Relaxed structures: HfZr3TiN5

In HfZr3TiN5, one N atom in 25 (next to 4 Hf and 2 Zr) was replaced by O, F or S. All runs used one cell of 50 atoms, in which the atoms and the lattice relaxed.

HfZr3TiN5 (I4mm), relaxed in PBEsol (our DFT code):
{"group": "I4mm", "cell": {"a": 3.174, "c": 22.415}, "sites": [["Hf", "2a", 0, 0, 0.8994], ["N", "2a", 0, 0, 0.1998], ["N", "2a", 0, 0, 0.399], ["N", "2a", 0, 0, 0.6037], ["N", "2a", 0, 0, 0.7978], ["N", "2a", 0, 0, 0.9997], ["Ti", "2a", 0, 0, 0.7003], ["Zr", "2a", 0, 0, 0.1031], ["Zr", "2a", 0, 0, 0.2963], ["Zr", "2a", 0, 0, 0.5009]]}

HfZr3TiN5 (I4mm), relaxed in BEEF-vdW (VASP):
{"group": "I4mm", "cell": {"a": 3.208, "c": 22.677}, "sites": [["Hf", "2a", 0, 0, 0.8996], ["N", "2a", 0, 0, 0.1996], ["N", "2a", 0, 0, 0.3987], ["N", "2a", 0, 0, 0.6035], ["N", "2a", 0, 0, 0.7985], ["N", "2a", 0, 0, 0.9996], ["Ti", "2a", 0, 0, 0.7005], ["Zr", "2a", 0, 0, 0.1034], ["Zr", "2a", 0, 0, 0.2958], ["Zr", "2a", 0, 0, 0.5007]]}

HfZr3TiN5 (I4mm), relaxed in r2SCAN+D3(BJ) (our DFT code):
{"group": "I4mm", "cell": {"a": 3.184, "c": 22.506}, "sites": [["Hf", "2a", 0, 0, 0.8996], ["N", "2a", 0, 0, 0.1997], ["N", "2a", 0, 0, 0.3987], ["N", "2a", 0, 0, 0.6036], ["N", "2a", 0, 0, 0.7983], ["N", "2a", 0, 0, 0.9997], ["Ti", "2a", 0, 0, 0.7004], ["Zr", "2a", 0, 0, 0.1034], ["Zr", "2a", 0, 0, 0.2959], ["Zr", "2a", 0, 0, 0.5007]]}

HfZr3TiN5 (I4mm), relaxed in HSE06 (our DFT code):
{"group": "I4mm", "cell": {"a": 3.181, "c": 22.492}, "sites": [["Hf", "2a", 0, 0, 0.8998], ["N", "2a", 0, 0, 0.0002], ["N", "2a", 0, 0, 0.1996], ["N", "2a", 0, 0, 0.3985], ["N", "2a", 0, 0, 0.6036], ["N", "2a", 0, 0, 0.7981], ["Ti", "2a", 0, 0, 0.7004], ["Zr", "2a", 0, 0, 0.1035], ["Zr", "2a", 0, 0, 0.2956], ["Zr", "2a", 0, 0, 0.5007]]}

O substituting for N (next to 4 Hf and 2 Zr) in HfZr3TiN5 (I4mm), 1 in 25, relaxed in r2SCAN (our DFT code):
{"group": "I4", "cell": {"a": 7.147, "c": 22.601}, "sites": [["Hf", "2a", 0, 0, 0.7001], ["Hf", "8c", 0.107, 0.6904, 0.2003], ["N", "2a", 0, 0, 0.4006], ["N", "2a", 0, 0, 0.5998], ["N", "2a", 0, 0, 0.8019], ["N", "2a", 0, 0, 0.9965], ["N", "8c", 0.0996, 0.7012, 0.1006], ["N", "8c", 0.0999, 0.7013, 0.3012], ["N", "8c", 0.1008, 0.6997, 0.4963], ["N", "8c", 0.1015, 0.6995, 0.9005], ["N", "8c", 0.1021, 0.6977, 0.7015], ["O", "2a", 0, 0, 0.201], ["Ti", "2a", 0, 0, 0.9005], ["Ti", "8c", 0.1008, 0.6975, 0.3993], ["Zr", "2a", 0, 0, 0.0961], ["Zr", "2a", 0, 0, 0.3074], ["Zr", "2a", 0, 0, 0.496], ["Zr", "8c", 0.1, 0.6996, 0.8044], ["Zr", "8c", 0.1001, 0.6996, 0.5992], ["Zr", "8c", 0.1006, 0.699, 0.9967]]}

O substituting for N (next to 4 Hf and 2 Zr) in HfZr3TiN5 (I4mm), 1 in 25, relaxed in PBEsol (our DFT code):
{"group": "I4", "cell": {"a": 7.1, "c": 22.42}, "sites": [["Hf", "2a", 0, 0, 0.7006], ["Hf", "8c", 0.1056, 0.6916, 0.2006], ["N", "2a", 0, 0, 0.4004], ["N", "2a", 0, 0, 0.6], ["N", "2a", 0, 0, 0.8026], ["N", "2a", 0, 0, 0.9962], ["N", "8c", 0.1, 0.7007, 0.1006], ["N", "8c", 0.1001, 0.7008, 0.3019], ["N", "8c", 0.1006, 0.6998, 0.4961], ["N", "8c", 0.101, 0.6997, 0.9004], ["N", "8c", 0.1014, 0.6984, 0.7011], ["O", "2a", 0, 0, 0.2006], ["Ti", "2a", 0, 0, 0.9004], ["Ti", "8c", 0.1001, 0.6984, 0.3994], ["Zr", "2a", 0, 0, 0.0961], ["Zr", "2a", 0, 0, 0.3065], ["Zr", "2a", 0, 0, 0.4964], ["Zr", "8c", 0.1002, 0.6994, 0.8039], ["Zr", "8c", 0.1004, 0.6995, 0.599], ["Zr", "8c", 0.1004, 0.6993, 0.997]]}

O substituting for N (next to 4 Hf and 2 Zr) in HfZr3TiN5 (I4mm), 1 in 25, relaxed in BEEF-vdW (VASP):
{"group": "I4", "cell": {"a": 7.176, "c": 22.693}, "sites": [["Hf", "2a", 0, 0, 0.7002], ["Hf", "8c", 0.1069, 0.6903, 0.2003], ["N", "2a", 0, 0, 0.4007], ["N", "2a", 0, 0, 0.6], ["N", "2a", 0, 0, 0.8017], ["N", "2a", 0, 0, 0.9964], ["N", "8c", 0.0997, 0.7012, 0.1008], ["N", "8c", 0.0998, 0.7015, 0.3009], ["N", "8c", 0.1008, 0.6997, 0.4963], ["N", "8c", 0.1017, 0.6996, 0.9006], ["N", "8c", 0.102, 0.6979, 0.7014], ["O", "2a", 0, 0, 0.201], ["Ti", "2a", 0, 0, 0.9004], ["Ti", "8c", 0.1016, 0.6967, 0.3992], ["Zr", "2a", 0, 0, 0.0958], ["Zr", "2a", 0, 0, 0.3077], ["Zr", "2a", 0, 0, 0.4961], ["Zr", "8c", 0.1, 0.6996, 0.8044], ["Zr", "8c", 0.1002, 0.6996, 0.5991], ["Zr", "8c", 0.1007, 0.6989, 0.9969]]}

O substituting for N (next to 4 Hf and 2 Zr) in HfZr3TiN5 (I4mm), 1 in 25, relaxed in r2SCAN+D3(BJ) (our DFT code):
{"group": "I4", "cell": {"a": 7.122, "c": 22.517}, "sites": [["Hf", "2a", 0, 0, 0.5002], ["Hf", "8c", 0.1066, 0.6907, 0.0003], ["N", "2a", 0, 0, 0.2006], ["N", "2a", 0, 0, 0.3998], ["N", "2a", 0, 0, 0.602], ["N", "2a", 0, 0, 0.7964], ["N", "8c", 0.0997, 0.7011, 0.9006], ["N", "8c", 0.0999, 0.7013, 0.1013], ["N", "8c", 0.1007, 0.6997, 0.2962], ["N", "8c", 0.1015, 0.6996, 0.7005], ["N", "8c", 0.1021, 0.6978, 0.5014], ["O", "2a", 0, 0, 0.001], ["Ti", "2a", 0, 0, 0.7005], ["Ti", "8c", 0.1007, 0.6978, 0.1993], ["Zr", "2a", 0, 0, 0.1072], ["Zr", "2a", 0, 0, 0.2961], ["Zr", "2a", 0, 0, 0.8961], ["Zr", "8c", 0.1, 0.6996, 0.6043], ["Zr", "8c", 0.1001, 0.6996, 0.3992], ["Zr", "8c", 0.1005, 0.6991, 0.7968]]}

O substituting for N (next to 4 Hf and 2 Zr) in HfZr3TiN5 (I4mm), 1 in 25, relaxed in HSE06 (our DFT code):
{"group": "I4", "cell": {"a": 7.113, "c": 22.511}, "sites": [["Hf", "2a", 0, 0, 0.7], ["Hf", "8c", 0.1069, 0.6908, 0.2001], ["N", "2a", 0, 0, 0.4008], ["N", "2a", 0, 0, 0.5992], ["N", "2a", 0, 0, 0.802], ["N", "2a", 0, 0, 0.9967], ["N", "8c", 0.0995, 0.7013, 0.1], ["N", "8c", 0.1, 0.7016, 0.3013], ["N", "8c", 0.101, 0.6997, 0.4964], ["N", "8c", 0.1021, 0.6978, 0.7017], ["N", "8c", 0.1029, 0.6992, 0.9006], ["O", "2a", 0, 0, 0.2012], ["Ti", "2a", 0, 0, 0.9005], ["Ti", "8c", 0.1004, 0.6971, 0.3993], ["Zr", "2a", 0, 0, 0.096], ["Zr", "2a", 0, 0, 0.308], ["Zr", "2a", 0, 0, 0.4956], ["Zr", "8c", 0.0993, 0.6996, 0.8046], ["Zr", "8c", 0.1001, 0.6997, 0.5993], ["Zr", "8c", 0.1003, 0.6988, 0.9966]]}

F substituting for N (next to 4 Hf and 2 Zr) in HfZr3TiN5 (I4mm), 1 in 25, relaxed in r2SCAN (our DFT code):
{"group": "I4", "cell": {"a": 7.169, "c": 22.623}, "sites": [["F", "2a", 0, 0, 0.2007], ["Hf", "2a", 0, 0, 0.7001], ["Hf", "8c", 0.1133, 0.6785, 0.2005], ["N", "2a", 0, 0, 0.4013], ["N", "2a", 0, 0, 0.5994], ["N", "2a", 0, 0, 0.8023], ["N", "2a", 0, 0, 0.9959], ["N", "8c", 0.099, 0.7025, 0.101], ["N", "8c", 0.0995, 0.7024, 0.3011], ["N", "8c", 0.1014, 0.6995, 0.4962], ["N", "8c", 0.1031, 0.6991, 0.9005], ["N", "8c", 0.1059, 0.6975, 0.7014], ["Ti", "2a", 0, 0, 0.9012], ["Ti", "8c", 0.1033, 0.6941, 0.3995], ["Zr", "2a", 0, 0, 0.0913], ["Zr", "2a", 0, 0, 0.311], ["Zr", "2a", 0, 0, 0.4961], ["Zr", "8c", 0.1004, 0.6994, 0.8045], ["Zr", "8c", 0.1009, 0.6994, 0.599], ["Zr", "8c", 0.1015, 0.6974, 0.9966]]}

F substituting for N (next to 4 Hf and 2 Zr) in HfZr3TiN5 (I4mm), 1 in 25, relaxed in PBEsol (our DFT code):
{"group": "I4", "cell": {"a": 7.119, "c": 22.454}, "sites": [["F", "2a", 0, 0, 0.1993], ["Hf", "2a", 0, 0, 0.7005], ["Hf", "8c", 0.1116, 0.68, 0.2009], ["N", "2a", 0, 0, 0.4012], ["N", "2a", 0, 0, 0.5999], ["N", "2a", 0, 0, 0.8029], ["N", "2a", 0, 0, 0.9953], ["N", "8c", 0.0995, 0.7018, 0.101], ["N", "8c", 0.0999, 0.7016, 0.3019], ["N", "8c", 0.1012, 0.6996, 0.496], ["N", "8c", 0.1025, 0.6994, 0.9004], ["N", "8c", 0.1048, 0.6984, 0.701], ["Ti", "2a", 0, 0, 0.901], ["Ti", "8c", 0.1024, 0.6947, 0.3995], ["Zr", "2a", 0, 0, 0.0913], ["Zr", "2a", 0, 0, 0.3103], ["Zr", "2a", 0, 0, 0.4967], ["Zr", "8c", 0.1009, 0.6992, 0.804], ["Zr", "8c", 0.1012, 0.6978, 0.997], ["Zr", "8c", 0.1014, 0.6991, 0.5987]]}

F substituting for N (next to 4 Hf and 2 Zr) in HfZr3TiN5 (I4mm), 1 in 25, relaxed in BEEF-vdW (VASP):
{"group": "I4", "cell": {"a": 7.198, "c": 22.726}, "sites": [["F", "2a", 0, 0, 0.2011], ["Hf", "2a", 0, 0, 0.7], ["Hf", "8c", 0.1133, 0.6785, 0.2004], ["N", "2a", 0, 0, 0.4015], ["N", "2a", 0, 0, 0.5997], ["N", "2a", 0, 0, 0.8019], ["N", "2a", 0, 0, 0.9959], ["N", "8c", 0.099, 0.7025, 0.1011], ["N", "8c", 0.0994, 0.7026, 0.3007], ["N", "8c", 0.1015, 0.6994, 0.4962], ["N", "8c", 0.1035, 0.6992, 0.9006], ["N", "8c", 0.1055, 0.6977, 0.7014], ["Ti", "2a", 0, 0, 0.901], ["Ti", "8c", 0.1042, 0.6927, 0.3994], ["Zr", "2a", 0, 0, 0.0911], ["Zr", "2a", 0, 0, 0.3116], ["Zr", "2a", 0, 0, 0.4964], ["Zr", "8c", 0.1006, 0.6994, 0.8046], ["Zr", "8c", 0.1009, 0.6995, 0.5988], ["Zr", "8c", 0.1018, 0.6972, 0.9967]]}

F substituting for N (next to 4 Hf and 2 Zr) in HfZr3TiN5 (I4mm), 1 in 25, relaxed in r2SCAN+D3(BJ) (our DFT code):
{"group": "I4", "cell": {"a": 7.142, "c": 22.541}, "sites": [["F", "2a", 0, 0, 0.0007], ["Hf", "2a", 0, 0, 0.5001], ["Hf", "8c", 0.1128, 0.6789, 0.0005], ["N", "2a", 0, 0, 0.2013], ["N", "2a", 0, 0, 0.3994], ["N", "2a", 0, 0, 0.6023], ["N", "2a", 0, 0, 0.7958], ["N", "8c", 0.099, 0.7025, 0.9009], ["N", "8c", 0.0996, 0.7024, 0.1011], ["N", "8c", 0.1014, 0.6995, 0.2962], ["N", "8c", 0.1031, 0.6991, 0.7005], ["N", "8c", 0.1059, 0.6975, 0.5015], ["Ti", "2a", 0, 0, 0.7011], ["Ti", "8c", 0.1028, 0.6945, 0.1994], ["Zr", "2a", 0, 0, 0.1108], ["Zr", "2a", 0, 0, 0.2963], ["Zr", "2a", 0, 0, 0.8915], ["Zr", "8c", 0.1004, 0.6994, 0.6044], ["Zr", "8c", 0.1008, 0.6995, 0.399], ["Zr", "8c", 0.1014, 0.6975, 0.7967]]}

F substituting for N (next to 4 Hf and 2 Zr) in HfZr3TiN5 (I4mm), 1 in 25, relaxed in HSE06 (our DFT code):
{"group": "I4", "cell": {"a": 7.136, "c": 22.532}, "sites": [["F", "2a", 0, 0, 0.2013], ["Hf", "2a", 0, 0, 0.6999], ["Hf", "8c", 0.113, 0.679, 0.2002], ["N", "2a", 0, 0, 0.4015], ["N", "2a", 0, 0, 0.5986], ["N", "2a", 0, 0, 0.8021], ["N", "2a", 0, 0, 0.9963], ["N", "8c", 0.0988, 0.7023, 0.1001], ["N", "8c", 0.0997, 0.7029, 0.301], ["N", "8c", 0.1017, 0.6998, 0.4965], ["N", "8c", 0.1058, 0.6975, 0.7018], ["N", "8c", 0.1059, 0.698, 0.9005], ["Ti", "2a", 0, 0, 0.9013], ["Ti", "8c", 0.1042, 0.6935, 0.3995], ["Zr", "2a", 0, 0, 0.0912], ["Zr", "2a", 0, 0, 0.3119], ["Zr", "2a", 0, 0, 0.4955], ["Zr", "8c", 0.0988, 0.6994, 0.8048], ["Zr", "8c", 0.1007, 0.6972, 0.9965], ["Zr", "8c", 0.1008, 0.6995, 0.5992]]}

S substituting for N (next to 4 Hf and 2 Zr) in HfZr3TiN5 (I4mm), 1 in 25, relaxed in r2SCAN (our DFT code):
{"group": "I4", "cell": {"a": 7.196, "c": 22.724}, "sites": [["Hf", "2a", 0, 0, 0.7001], ["Hf", "8c", 0.1114, 0.6791, 0.2001], ["N", "2a", 0, 0, 0.403], ["N", "2a", 0, 0, 0.6], ["N", "2a", 0, 0, 0.8021], ["N", "2a", 0, 0, 0.9938], ["N", "8c", 0.1, 0.6988, 0.3027], ["N", "8c", 0.1002, 0.698, 0.0994], ["N", "8c", 0.1009, 0.6995, 0.4966], ["N", "8c", 0.102, 0.6988, 0.9002], ["N", "8c", 0.1063, 0.7024, 0.7013], ["S", "2a", 0, 0, 0.201], ["Ti", "2a", 0, 0, 0.9009], ["Ti", "8c", 0.1074, 0.6931, 0.4002], ["Zr", "2a", 0, 0, 0.0915], ["Zr", "2a", 0, 0, 0.3116], ["Zr", "2a", 0, 0, 0.4965], ["Zr", "8c", 0.1013, 0.6981, 0.9961], ["Zr", "8c", 0.1018, 0.6995, 0.8047], ["Zr", "8c", 0.102, 0.6996, 0.5987]]}

S substituting for N (next to 4 Hf and 2 Zr) in HfZr3TiN5 (I4mm), 1 in 25, relaxed in PBEsol (our DFT code):
{"group": "I4", "cell": {"a": 7.147, "c": 22.545}, "sites": [["Hf", "2a", 0, 0, 0.7005], ["Hf", "8c", 0.1099, 0.6799, 0.2005], ["N", "2a", 0, 0, 0.4029], ["N", "2a", 0, 0, 0.6003], ["N", "2a", 0, 0, 0.8025], ["N", "2a", 0, 0, 0.9935], ["N", "8c", 0.1, 0.6988, 0.3031], ["N", "8c", 0.1002, 0.6981, 0.0995], ["N", "8c", 0.1007, 0.6995, 0.4964], ["N", "8c", 0.1016, 0.6992, 0.9002], ["N", "8c", 0.1062, 0.7027, 0.7009], ["S", "2a", 0, 0, 0.2007], ["Ti", "2a", 0, 0, 0.9006], ["Ti", "8c", 0.105, 0.6943, 0.4002], ["Zr", "2a", 0, 0, 0.0916], ["Zr", "2a", 0, 0, 0.3107], ["Zr", "2a", 0, 0, 0.497], ["Zr", "8c", 0.101, 0.6984, 0.9964], ["Zr", "8c", 0.1017, 0.6997, 0.8042], ["Zr", "8c", 0.102, 0.6997, 0.5985]]}

S substituting for N (next to 4 Hf and 2 Zr) in HfZr3TiN5 (I4mm), 1 in 25, relaxed in BEEF-vdW (VASP):
{"group": "I4", "cell": {"a": 7.228, "c": 22.809}, "sites": [["Hf", "2a", 0, 0, 0.5001], ["Hf", "8c", 0.1117, 0.6787, 0.0002], ["N", "2a", 0, 0, 0.203], ["N", "2a", 0, 0, 0.4002], ["N", "2a", 0, 0, 0.6019], ["N", "2a", 0, 0, 0.7937], ["N", "8c", 0.0997, 0.6992, 0.1024], ["N", "8c", 0.1002, 0.6981, 0.8997], ["N", "8c", 0.1009, 0.6995, 0.2965], ["N", "8c", 0.1025, 0.6981, 0.7003], ["N", "8c", 0.1068, 0.7021, 0.5012], ["S", "2a", 0, 0, 0.0012], ["Ti", "2a", 0, 0, 0.7008], ["Ti", "8c", 0.1116, 0.691, 0.2001], ["Zr", "2a", 0, 0, 0.1122], ["Zr", "2a", 0, 0, 0.2965], ["Zr", "2a", 0, 0, 0.8914], ["Zr", "8c", 0.1013, 0.698, 0.7963], ["Zr", "8c", 0.1019, 0.6996, 0.6046], ["Zr", "8c", 0.1021, 0.6997, 0.3985]]}

S substituting for N (next to 4 Hf and 2 Zr) in HfZr3TiN5 (I4mm), 1 in 25, relaxed in r2SCAN+D3(BJ) (our DFT code):
{"group": "I4", "cell": {"a": 7.172, "c": 22.637}, "sites": [["Hf", "2a", 0, 0, 0.5001], ["Hf", "8c", 0.1109, 0.6794, 0.0002], ["N", "2a", 0, 0, 0.2029], ["N", "2a", 0, 0, 0.4], ["N", "2a", 0, 0, 0.6022], ["N", "2a", 0, 0, 0.7936], ["N", "8c", 0.0999, 0.6988, 0.1028], ["N", "8c", 0.1003, 0.6978, 0.8994], ["N", "8c", 0.1007, 0.6995, 0.2965], ["N", "8c", 0.1019, 0.6982, 0.7002], ["N", "8c", 0.1064, 0.7023, 0.5012], ["S", "2a", 0, 0, 0.001], ["Ti", "2a", 0, 0, 0.7008], ["Ti", "8c", 0.1093, 0.6928, 0.2002], ["Zr", "2a", 0, 0, 0.1114], ["Zr", "2a", 0, 0, 0.2966], ["Zr", "2a", 0, 0, 0.8917], ["Zr", "8c", 0.1011, 0.6983, 0.7962], ["Zr", "8c", 0.1018, 0.6996, 0.6045], ["Zr", "8c", 0.102, 0.6997, 0.3986]]}

S substituting for N (next to 4 Hf and 2 Zr) in HfZr3TiN5 (I4mm), 1 in 25, relaxed in HSE06 (our DFT code):
{"group": "I4", "cell": {"a": 7.168, "c": 22.638}, "sites": [["Hf", "2a", 0, 0, 0.6992], ["Hf", "8c", 0.111, 0.6795, 0.1995], ["N", "2a", 0, 0, 0.4029], ["N", "2a", 0, 0, 0.5988], ["N", "2a", 0, 0, 0.8025], ["N", "2a", 0, 0, 0.9936], ["N", "8c", 0.1, 0.6986, 0.303], ["N", "8c", 0.1011, 0.6967, 0.0988], ["N", "8c", 0.1012, 0.6992, 0.4964], ["N", "8c", 0.1014, 0.6988, 0.9004], ["N", "8c", 0.1066, 0.7011, 0.7014], ["S", "2a", 0, 0, 0.2021], ["Ti", "2a", 0, 0, 0.901], ["Ti", "8c", 0.1262, 0.6869, 0.4002], ["Zr", "2a", 0, 0, 0.0929], ["Zr", "2a", 0, 0, 0.3127], ["Zr", "2a", 0, 0, 0.4964], ["Zr", "8c", 0.1014, 0.6977, 0.9966], ["Zr", "8c", 0.1019, 0.6996, 0.5986], ["Zr", "8c", 0.1026, 0.6987, 0.8046]]}
